Tetragonal WIrCoAl from first principles

This crystal was derived from TiIrCoAl (P4mm; itself made from TiCo2Al by substitution) by replacing Ti by W.

Method
PBEsol: plane-wave DFT (VASP), gave the structure
SevenNet-0: machine-learned potential, relaxed for itself

Computing times, on virtual CPUs of a shared server
Method | k-points | One run
PBEsol (VASP) | 13×13×7 | not given
r2SCAN (GPAW) | 13×13×7 | 2 min on 4 CPUs
SevenNet-0 | n/a | under 1 s on 1 CPU
One run is the wall time to compute the 4-atom cell from scratch, at fixed geometry with those k-points, plus any analysis of its bands, orbitals and charges, which differs between methods.

The cell's proportions changed by 26% as it relaxed. The properties listed below are for a state with no moment on Co. The plasma energy is the unscreened one, from the bands' slopes on the Fermi surface, which was sampled on a fine grid of its own, and not on the k-mesh. It is not the plasmon's energy, which is shifted by transitions between bands. Among metals that have been measured, Drude fits to optical data mostly come within 10% of such values for simple and noble metals. They are up to about 40% lower for transition metals and their compounds, and lower still for strongly correlated ones. The mean over directions is a root mean square. Spin-orbit coupling can matter with Ir and W: in tests on metals with 5d elements, it lowered the plasma energy by 5% typically and 17% at most. The product ρλ of resistivity and mean free path follows from the Fermi surface alone, which was sampled on a fine grid of its own, and not on the k-mesh. It assumes one mean free path λ for all electrons, and gives neither ρ nor λ by itself. The smaller it is, the less resistivity a thin film's or wire's surfaces add. As a guide to real films it is rough: among metals that have been measured, fits to resistivity against thickness match it for some, and are larger for most, at times tenfold. The mean over directions is a harmonic one. Spin-orbit coupling can matter with Ir and W: in tests on W and Pt, it raised ρλ by 10 to 25%.

Structure
The crystal is tetragonal (P4mm). Its primitive cell in POSCAR format:
WIrCoAl
1.0
2.7835 0 0
0 2.7835 0
0 0 6.7356
Al W Co Ir
1 1 1 1
Direct
0 0 0.0159
0 0 0.4858
0.5 0.5 0.2316
0.5 0.5 0.7667

Properties
Method | Formation energy (eV/atom) | Volume per atom (Å³) | Drude plasma energy (mean over directions), in eV | Resistivity times mean free path, ρλ (mean over directions), in 10⁻¹⁶ Ω m²
PBEsol | −0.457 | 13.05 | 4.53 | 14.57
SevenNet-0 | −0.385 | 13.62 | n/a | n/a

It has no band gap in PBEsol, and the states at the Fermi level are mainly Co d and W d.

Stability
At 0 K, PBEsol finds no imaginary vibration at the zone centre, though SevenNet-0 finds it unstable against strain.